Relaxed structures: CaFCl

In CaFCl, every Cl atom was replaced by Br or I. Each began in the structure of CaFCl, and the atoms and the lattice relaxed within its symmetry.

CaFBr (P4/nmm), relaxed in PBEsol (VASP):
{"group": "P4/nmm", "origin": 2, "cell": {"a": 3.839, "c": 8.062}, "sites": [["Br", "2c", 0.25, 0.25, 0.3325], ["Ca", "2c", 0.25, 0.25, 0.8365], ["F", "2a", 0.25, 0.75, 0]]}

CaFBr (P4/nmm), relaxed in PBE (GPAW) (doubtful: it relaxed to a cell whose proportions differ from the given one's by over 8%):
{"group": "P4/nmm", "origin": 2, "cell": {"a": 3.883, "c": 8.939}, "sites": [["Br", "2c", 0.25, 0.25, 0.3091], ["Ca", "2c", 0.25, 0.25, 0.85], ["F", "2a", 0.25, 0.75, 0]]}

CaFI (P4/nmm), relaxed in PBE (GPAW):
{"group": "P4/nmm", "origin": 2, "cell": {"a": 4.03, "c": 9.868}, "sites": [["Ca", "2c", 0.25, 0.25, 0.8701], ["F", "2a", 0.25, 0.75, 0], ["I", "2c", 0.25, 0.25, 0.2999]]}

CaFBr (P4/nmm), held on the lattice of CaFCl, relaxed in PBEsol (VASP):
{"group": "P4/nmm", "origin": 2, "cell": {"a": 3.851, "c": 6.751}, "sites": [["Br", "2c", 0.25, 0.25, 0.3577], ["Ca", "2c", 0.25, 0.25, 0.8128], ["F", "2a", 0.25, 0.75, 0]]}

CaFBr (P4/nmm), held on the lattice of CaFCl, relaxed in PBE (GPAW):
{"group": "P4/nmm", "origin": 2, "cell": {"a": 3.914, "c": 6.93}, "sites": [["Br", "2c", 0.25, 0.25, 0.3563], ["Ca", "2c", 0.25, 0.25, 0.8148], ["F", "2a", 0.25, 0.75, 0]]}
